Crystal record: BaCu2InS4 (I222)

BaCu2InS4 was modelled from BaAu2InS4 (I222) by replacing Au by Cu.

r2SCAN: meta-GGA DFT, gave the structure
HSE06: hybrid DFT, relaxed for itself
PBEsol: plane-wave DFT, relaxed for itself

Computing times, on virtual CPUs of a shared AMD EPYC server
Method | k-points | One run
r2SCAN | 8×8×8 | 2.6 min on 1 CPU
PBEsol | 8×8×8 | 1.9 min on 1 CPU
r2SCAN+SOC | 8×8×8 | 3.1 min on 2 CPUs
HSE06 | 7×7×7 | 2.7 min on 8 CPUs
HISS | 7×7×7 | 2.4 min on 8 CPUs
One run is the wall time to compute the 8-atom cell from scratch, at fixed geometry with those k-points, plus any analysis of its bands, orbitals and charges, which differs between methods.

To within 0.02 Å, the relaxed crystal has the higher symmetry I-42m. In a test of crystals so near a higher symmetry, about one in twenty had stopped over 1 meV per atom short of its minimum. The formation energy's elemental references include the S8 molecule. HSE06 tends to make a metal's bands too wide and its moments too large, so a GGA is often nearer to measurement. The density of states is a broadened average over interpolated bands, and can be 20% or more from the value at the Fermi level itself.

The crystal is orthorhombic (I222). Its primitive cell in POSCAR format:
BaCu2InS4
1.0
-3.2691 3.2718 4.1683
3.2691 -3.2718 4.1683
3.2691 3.2718 -4.1683
S In Ba Cu
4 1 1 2
Direct
0.522 0.5225 0.4178
0.1047 0.1042 0.5822
0.478 0.8958 0.0005
0.8953 0.4775 0.9995
0.5 0.5 0
0 0 0
0.7494 0.2494 0.5
0.2506 0.7506 0.5

At 0 K, PBEsol finds no imaginary vibration in a supercell of 64 atoms.

Property | Method and value
Formation energy (eV/atom) | r2SCAN gives −0.958, HSE06 gives −0.883, PBEsol gives −0.803
Volume per atom (Å³) | r2SCAN gives 22.29, HSE06 gives 22.37, PBEsol gives 21.43
Bulk modulus (GPa) | PBEsol gives 63
Density of states at E_F (states/eV per atom) | r2SCAN gives 0.42, HSE06 gives 0.35, PBEsol gives 0.39
Shear modulus (GPa) | PBEsol gives 22
Debye temperature from elasticity (K) | PBEsol gives 255

It has no band gap in r2SCAN, and the states at the Fermi level are mainly S p and Cu d. It has none in HSE06 or HISS either.